Relaxed structures: Cd2ZnN2

In Cd2ZnN2, every Cd atom was replaced by Mg or Hg. Each began in the structure of Cd2ZnN2, and the atoms and the lattice relaxed within its symmetry.

Hg2ZnN2 (I4/mmm), held on the lattice of Cd2ZnN2, relaxed in PBEsol (VASP):
{"group": "I4/mmm", "cell": {"a": 3.377, "c": 12.687}, "sites": [["Hg", "4e", 0, 0, 0.3458], ["N", "4e", 0, 0, 0.1452], ["Zn", "2a", 0, 0, 0]]}
